Relaxed structures: HfSi3C2Ge2

In HfSi3C2Ge2, every Hf atom was replaced by Zr or Pb. Each began in the structure of HfSi3C2Ge2, and the atoms and the lattice relaxed within its symmetry.

PbSi3C2Ge2 (P3m1), unstable to distortion according to a learned potential, relaxed in PBEsol (VASP):
{"group": "P3m1", "cell": {"a": 3.167, "c": 14.759}, "sites": [["C", "1b", "1/3", "2/3", 0.8888], ["C", "1c", "2/3", "1/3", 0.7186], ["Ge", "1b", "1/3", "2/3", 0.485], ["Ge", "1c", "2/3", "1/3", 0.0973], ["Pb", "1b", "1/3", "2/3", 0.2772], ["Si", "1b", "1/3", "2/3", 0.7606], ["Si", "1c", "2/3", "1/3", 0.5909], ["Si", "1c", "2/3", "1/3", 0.9315]]}

PbSi3C2Ge2 (P3m1), held on the lattice of HfSi3C2Ge2, relaxed in PBEsol (VASP):
{"group": "P3m1", "cell": {"a": 3.106, "c": 13.983}, "sites": [["C", "1b", "1/3", "2/3", 0.8923], ["C", "1c", "2/3", "1/3", 0.7179], ["Ge", "1b", "1/3", "2/3", 0.4773], ["Ge", "1c", "2/3", "1/3", 0.1026], ["Pb", "1b", "1/3", "2/3", 0.2787], ["Si", "1b", "1/3", "2/3", 0.76], ["Si", "1c", "2/3", "1/3", 0.5863], ["Si", "1c", "2/3", "1/3", 0.935]]}
